Relaxed structures: MgZn3O4

Hydrostatic pressure was applied to MgZn3O4. The atoms and the lattice relaxed at each pressure.

MgZn3O4 (P-43m), relaxed in r2SCAN (VASP):
{"group": "P-43m", "cell": {"a": 4.559}, "sites": [["Mg", "1b", 0.5, 0.5, 0.5], ["O", "4e", 0.2518, 0.2518, 0.7482], ["Zn", "3d", 0, 0, 0.5]]}

MgZn3O4 (P-43m), at 2 GPa, relaxed in r2SCAN (VASP):
{"group": "P-43m", "cell": {"a": 4.539}, "sites": [["Mg", "1b", 0.5, 0.5, 0.5], ["O", "4e", 0.2519, 0.2519, 0.7481], ["Zn", "3d", 0, 0, 0.5]]}

MgZn3O4 (P-43m), at 2 GPa, relaxed in PBEsol (VASP):
{"group": "P-43m", "cell": {"a": 4.537}, "sites": [["Mg", "1b", 0.5, 0.5, 0.5], ["O", "4e", 0.2512, 0.2512, 0.7488], ["Zn", "3d", 0, 0, 0.5]]}

MgZn3O4 (P-43m), at 2 GPa, relaxed in AM05 (SIESTA):
{"group": "P-43m", "cell": {"a": 4.549}, "sites": [["Mg", "1b", 0.5, 0.5, 0.5], ["O", "4e", 0.2499, 0.2499, 0.7501], ["Zn", "3d", 0, 0, 0.5]]}

MgZn3O4 (P-43m), at 4 GPa, relaxed in r2SCAN (VASP):
{"group": "P-43m", "cell": {"a": 4.519}, "sites": [["Mg", "1b", 0.5, 0.5, 0.5], ["O", "4e", 0.252, 0.252, 0.748], ["Zn", "3d", 0, 0, 0.5]]}

MgZn3O4 (P-43m), at 4 GPa, relaxed in PBEsol (VASP):
{"group": "P-43m", "cell": {"a": 4.518}, "sites": [["Mg", "1b", 0.5, 0.5, 0.5], ["O", "4e", 0.2513, 0.2513, 0.7487], ["Zn", "3d", 0, 0, 0.5]]}

MgZn3O4 (P-43m), at 4 GPa, relaxed in AM05 (SIESTA):
{"group": "P-43m", "cell": {"a": 4.527}, "sites": [["Mg", "1b", 0.5, 0.5, 0.5], ["O", "4e", 0.25, 0.25, 0.75], ["Zn", "3d", 0, 0, 0.5]]}

MgZn3O4 (P-43m), at 6 GPa, relaxed in r2SCAN (VASP):
{"group": "P-43m", "cell": {"a": 4.501}, "sites": [["Mg", "1b", 0.5, 0.5, 0.5], ["O", "4e", 0.252, 0.252, 0.748], ["Zn", "3d", 0, 0, 0.5]]}

MgZn3O4 (P-43m), at 6 GPa, relaxed in PBEsol (VASP):
{"group": "P-43m", "cell": {"a": 4.499}, "sites": [["Mg", "1b", 0.5, 0.5, 0.5], ["O", "4e", 0.2513, 0.2513, 0.7487], ["Zn", "3d", 0, 0, 0.5]]}

MgZn3O4 (P-43m), at 6 GPa, relaxed in AM05 (SIESTA):
{"group": "P-43m", "cell": {"a": 4.506}, "sites": [["Mg", "1b", 0.5, 0.5, 0.5], ["O", "4e", 0.2501, 0.2501, 0.7499], ["Zn", "3d", 0, 0, 0.5]]}

MgZn3O4 (P-43m), at 8 GPa, relaxed in r2SCAN (VASP):
{"group": "P-43m", "cell": {"a": 4.484}, "sites": [["Mg", "1b", 0.5, 0.5, 0.5], ["O", "4e", 0.2521, 0.2521, 0.7479], ["Zn", "3d", 0, 0, 0.5]]}

MgZn3O4 (P-43m), at 8 GPa, relaxed in PBEsol (VASP):
{"group": "P-43m", "cell": {"a": 4.481}, "sites": [["Mg", "1b", 0.5, 0.5, 0.5], ["O", "4e", 0.2514, 0.2514, 0.7486], ["Zn", "3d", 0, 0, 0.5]]}

MgZn3O4 (P-43m), at 8 GPa, relaxed in AM05 (SIESTA):
{"group": "P-43m", "cell": {"a": 4.489}, "sites": [["Mg", "1b", 0.5, 0.5, 0.5], ["O", "4e", 0.2502, 0.2502, 0.7498], ["Zn", "3d", 0, 0, 0.5]]}
